Computed properties of Zn2Ge2SbAs3 (C2)

This crystal was built from ZnGeAs2 (I-42d) by replacing 25% of the As by Sb in an ordered pattern.

Structure relaxed by PBEsol in the program VASP. Relaxed separately: the hybrid HSE06 (VASP) and the machine-learned potential MACE-MPA-0.

Computing times, on virtual CPUs of a shared Intel Xeon server
Method | k-points | One run
PBEsol (VASP) | 6×6×6 | 3.7 min on 2 CPUs
HSE06 (VASP) | 3×3×3 | 5.7 min on 16 CPUs
MACE-MPA-0 | n/a | under 1 s on 1 CPU
One run is the wall time to compute the 8-atom cell from scratch, at fixed geometry with those k-points, plus any analysis of its bands, orbitals and charges, which differs between methods. Semilocal runs correct the energies, forces and stresses of HSE06 (VASP) for a coarse k-mesh, and a single run's time leaves them out.

Spin-orbit coupling is left out of the properties listed below, though the crystal holds Sb. The HSE06 k-mesh is coarse, which can put its gap about 0.1 eV off.

Property | Method and value
Band gap (eV) | PBEsol gives 0.00, HSE06 gives 0.80
Formation energy (eV/atom) | PBEsol gives −0.073, HSE06 gives −0.186, MACE-MPA-0 gives −0.112
Volume per atom (Å³) | PBEsol gives 23.79, HSE06 gives 24.01, MACE-MPA-0 gives 24.83
Bulk modulus (GPa) | PBEsol gives 63, MACE-MPA-0 gives 59
Shear modulus (GPa) | PBEsol gives 36, MACE-MPA-0 gives 25
Debye temperature from elasticity (K) | PBEsol gives 295, MACE-MPA-0 gives 248

It has no band gap in PBEsol.

At 0 K, PBEsol finds no imaginary vibration at the zone centre. Its PBEsol energy of mixing from ZnGeAs2 and ZnGeSb2 in the I-42d structure is +14 meV/atom.

The crystal is monoclinic, C2 (No. 5), with a = 12.756 Å, b = 5.765 Å, c = 5.783 Å, β = 116.5°. Its sites are Zn 4c (0.1313, 0.139, 0.368); Ge 4c (0.3718, 0.113, 0.111); Sb 2b (0, 0.881, 1/2); As 4c (0.2497, 0.873, 0.249), 2a (0, 0.369, 0). Zn has 3 As at 2.43 to 2.46 and 1 Sb at 2.59 Å; Ge has 3 As at 2.45 to 2.47 and 1 Sb at 2.62 Å.